Relaxed structures: Sc2AgZn

In Sc2AgZn, every Ag atom was replaced by Mg or Rh. Each began in the structure of Sc2AgZn, and the atoms and the lattice relaxed within its symmetry.

Sc2AgZn (P4/mmm), relaxed in AM05 (VASP):
{"group": "P4/mmm", "cell": {"a": 3.353, "c": 6.664}, "sites": [["Ag", "1c", 0.5, 0.5, 0], ["Sc", "2g", 0, 0, 0.2579], ["Zn", "1d", 0.5, 0.5, 0.5]]}

Sc2AgZn (P4/mmm), relaxed in vdW-DF3-opt1 (Quantum ESPRESSO):
{"group": "P4/mmm", "cell": {"a": 3.343, "c": 6.651}, "sites": [["Ag", "1c", 0.5, 0.5, 0], ["Sc", "2g", 0, 0, 0.259], ["Zn", "1d", 0.5, 0.5, 0.5]]}

Sc2MgZn (P4/mmm), relaxed in AM05 (VASP):
{"group": "P4/mmm", "cell": {"a": 3.322, "c": 7.45}, "sites": [["Mg", "1c", 0.5, 0.5, 0], ["Sc", "2g", 0, 0, 0.2836], ["Zn", "1d", 0.5, 0.5, 0.5]]}

Sc2MgZn (P4/mmm), relaxed in vdW-DF3-opt1 (Quantum ESPRESSO):
{"group": "P4/mmm", "cell": {"a": 3.316, "c": 7.365}, "sites": [["Mg", "1c", 0.5, 0.5, 0], ["Sc", "2g", 0, 0, 0.2827], ["Zn", "1d", 0.5, 0.5, 0.5]]}

Sc2RhZn (P4/mmm), relaxed in PBEsol (our DFT code):
{"group": "P4/mmm", "cell": {"a": 3.203, "c": 6.647}, "sites": [["Rh", "1c", 0.5, 0.5, 0], ["Sc", "2g", 0, 0, 0.2409], ["Zn", "1d", 0.5, 0.5, 0.5]]}

Sc2RhZn (P4/mmm), relaxed in AM05 (VASP):
{"group": "P4/mmm", "cell": {"a": 3.207, "c": 6.655}, "sites": [["Rh", "1c", 0.5, 0.5, 0], ["Sc", "2g", 0, 0, 0.2407], ["Zn", "1d", 0.5, 0.5, 0.5]]}

Sc2RhZn (P4/mmm), relaxed in vdW-DF3-opt1 (Quantum ESPRESSO):
{"group": "P4/mmm", "cell": {"a": 3.207, "c": 6.623}, "sites": [["Rh", "1c", 0.5, 0.5, 0], ["Sc", "2g", 0, 0, 0.2417], ["Zn", "1d", 0.5, 0.5, 0.5]]}

Sc2MgZn (P4/mmm), held on the lattice of Sc2AgZn, relaxed in r2SCAN (our DFT code):
{"group": "P4/mmm", "cell": {"a": 3.379, "c": 6.717}, "sites": [["Mg", "1c", 0.5, 0.5, 0], ["Sc", "2g", 0, 0, 0.2709], ["Zn", "1d", 0.5, 0.5, 0.5]]}

Sc2MgZn (P4/mmm), held on the lattice of Sc2AgZn, relaxed in PBEsol (our DFT code):
{"group": "P4/mmm", "cell": {"a": 3.347, "c": 6.653}, "sites": [["Mg", "1c", 0.5, 0.5, 0], ["Sc", "2g", 0, 0, 0.2712], ["Zn", "1d", 0.5, 0.5, 0.5]]}

Sc2MgZn (P4/mmm), held on the lattice of Sc2AgZn, relaxed in AM05 (VASP):
{"group": "P4/mmm", "cell": {"a": 3.353, "c": 6.664}, "sites": [["Mg", "1c", 0.5, 0.5, 0], ["Sc", "2g", 0, 0, 0.2713], ["Zn", "1d", 0.5, 0.5, 0.5]]}

Sc2MgZn (P4/mmm), held on the lattice of Sc2AgZn, relaxed in vdW-DF3-opt1 (Quantum ESPRESSO):
{"group": "P4/mmm", "cell": {"a": 3.343, "c": 6.652}, "sites": [["Mg", "1c", 0.5, 0.5, 0], ["Sc", "2g", 0, 0, 0.2709], ["Zn", "1d", 0.5, 0.5, 0.5]]}
